Pb4SnS3Se2 (Cm)

The starting structure is that of PbS (Fm-3m), with 2/5 of the S replaced by Se and 1/5 of the Pb replaced by Sn in one ordered arrangement.

We optimised the atoms and lattice with plane-wave HSE06 in our DFT code, keeping the symmetry. For comparison we relaxed it with r2SCAN (our DFT code) and the machine-learned potential SevenNet-0.

Computing times, on virtual CPUs of a shared AMD EPYC server
Method | k-points | One run
HSE06 (our DFT code) | 6×6×6 | 82 s on 8 CPUs
r2SCAN (our DFT code) | 6×6×6 | 1.8 min on 2 CPUs
r2SCAN+rVV10 (VASP) | 6×6×6 | not given
SevenNet-0 | n/a | under 1 s on 1 CPU
One run is the wall time to compute the 10-atom cell from scratch, at fixed geometry with those k-points, plus any analysis of its bands, orbitals and charges, which differs between methods.

Spin-orbit coupling is left out of the properties listed below, though the crystal holds Pb. The formation energy's elemental references include the S8 molecule.

data_Pb4SnS3Se2
_symmetry_space_group_name_H-M 'Cm'
_symmetry_Int_Tables_number 8
_cell_length_a 14.143
_cell_length_b 4.256
_cell_length_c 10.465
_cell_angle_alpha 90
_cell_angle_beta 119.11
_cell_angle_gamma 90
loop_
_atom_site_label
_atom_site_fract_x
_atom_site_fract_y
_atom_site_fract_z
S1 0.9982 0 0.4975
S2 0.7888 0 0.6797
S3 0.3919 0 0.0898
Se1 0.1926 0 0.2972
Se2 0.5977 0 0.8978
Sn1 0.6084 0 0.4185
Pb1 0.9987 0 0.008
Pb2 0.8113 0 0.2078
Pb3 0.406 0 0.6007
Pb4 0.2064 0 0.8029

Sn has 4 S at 2.68 to 3.31 and 2 Se at 3.00 Å.

The polar vibrations of monochalcogenides of Ge, Sn or Pb are sensitive to the pseudopotential, the basis and, with a narrow gap or none, the k-mesh. Under one functional, two programs can differ on them by tens of cm⁻¹, and even on whether the cell is stable, so a difference between methods needn't come from the functional. At 0 K, PBEsol in our DFT code finds no imaginary vibration at the zone centre, though SevenNet-0 finds it unstable, with imaginary vibration in a supercell of 80 atoms (down to 35i cm⁻¹).

Property | HSE06 | r2SCAN | SevenNet-0
Band gap (eV) | 0.76 | 0.62 | n/a
Formation energy (eV/atom) | −0.536 | −0.626 | −0.523
Volume per atom (Å³) | 27.51 | 27.57 | 27.98
Highest TO phonon at Γ (cm⁻¹) | n/a | n/a | 192

In HSE06 the gap is direct. PBEsol in our DFT code disagrees on the band gap, giving 0.13 eV.